Relaxed structures: MgMnN2

Films of MgMnN2 with (110) faces were cut to different thicknesses. Each has the bulk's composition, and bare surfaces. Indices refer to the conventional cell of the ordered crystal (I-42d). The in-plane lattice was held at the bulk's, and all atoms relaxed.

MgMnN2 (I-42d), relaxed in PBEsol (VASP) (doubtful):
{"group": "I-42d", "cell": {"a": 4.51, "c": 8.653}, "sites": [["Mg", "4a", 0, 0, 0], ["Mn", "4b", 0, 0, 0.5], ["N", "8d", 0.1932, 0.25, 0.625]]}

The (110) surface of MgMnN2 (I-42d), 4.8 Å film, relaxed in PBEsol (VASP) (doubtful):
12
Lattice="5.3752 -0.0001 0 -1.5903 5.1346 0 0 0 16.552" pbc="T T F"
N 1.273 3.435 6.493
N 4.336 0.804 6.827
Mg -0.616 2.78 6.795
Mn 1.339 4.959 7.078
N 1.601 0.473 7.993
Mn 5.162 0.157 8.276
Mg 1.978 2.504 8.276
N 3.806 3.465 8.559
Mn -0.556 2.388 9.474
N 4.3 0.755 9.725
Mg 0.947 4.901 9.757
N 0.88 2.903 10.059

The (110) surface of MgMnN2 (I-42d), 6.4 Å film, relaxed in PBEsol (VASP) (doubtful):
16
Lattice="5.3752 -0.0001 0 -1.5903 5.1346 0 0 0 18.1466" pbc="T T F"
N 1.162 3.389 6.519
Mg -0.697 2.635 6.709
N 4.353 0.657 6.769
Mn 1.323 4.908 7.127
N 1.597 0.47 8.004
Mn 5.184 0.019 8.256
Mg 1.877 2.506 8.301
N 3.822 3.386 8.44
N 4.617 0.819 9.706
Mg 1.082 5.073 9.845
Mn 4.389 2.587 9.89
N 0.802 3.038 10.143
Mn 2.118 2.34 11.02
Mg 0.098 0.068 11.438
N 3.558 3.224 11.377
N 1.958 0.822 11.628

The (110) surface of MgMnN2 (I-42d), 8.0 Å film, relaxed in PBEsol (VASP) (doubtful):
20
Lattice="5.3752 -0.0001 0 -1.5903 5.1346 0 0 0 19.7413" pbc="T T F"
N 1.17 3.44 6.522
Mg -0.666 2.662 6.715
N 4.395 0.679 6.803
Mn 1.338 4.975 7.096
N 1.651 0.539 8.053
Mn 5.27 0.037 8.247
Mg 1.928 2.596 8.279
N 3.852 3.377 8.439
N 4.598 0.821 9.671
Mg 2.67 0.013 9.871
Mn 4.559 2.583 9.871
N 0.878 3.067 10.071
N 3.591 3.023 11.303
Mn 1.825 2.657 11.494
Mg 3.768 5.092 11.462
N 1.866 0.831 11.688
Mn 1.321 4.952 12.646
N 0.954 3.303 12.938
Mg 4.528 2.416 13.026
N 4.328 0.432 13.219

The (110) surface of MgMnN2 (I-42d), 9.6 Å film, relaxed in PBEsol (VASP) (doubtful):
24
Lattice="5.3752 -0.0001 0 -1.5903 5.1346 0 0 0 21.3359" pbc="T T F"
N 1.156 3.42 6.506
Mg -0.675 2.63 6.709
N 4.369 0.654 6.8
Mn 1.322 4.941 7.113
N 1.615 0.517 8.038
Mn 5.23 0.006 8.259
Mg 1.92 2.562 8.267
N 3.845 3.351 8.435
N 4.572 0.777 9.706
Mg 1.029 5.089 9.84
Mn 4.555 2.557 9.866
N 0.889 3.018 10.063
N 3.577 3.018 11.273
Mn 1.867 2.557 11.47
Mg 3.716 5.089 11.496
N 1.884 0.777 11.63
N 1.157 3.351 12.9
Mn 2.543 0.006 13.077
Mg -0.767 2.562 13.069
N 4.302 0.517 13.297
Mn -1.366 4.941 14.223
N 1.681 0.654 14.536
Mg 2.013 2.63 14.627
N 3.844 3.42 14.83
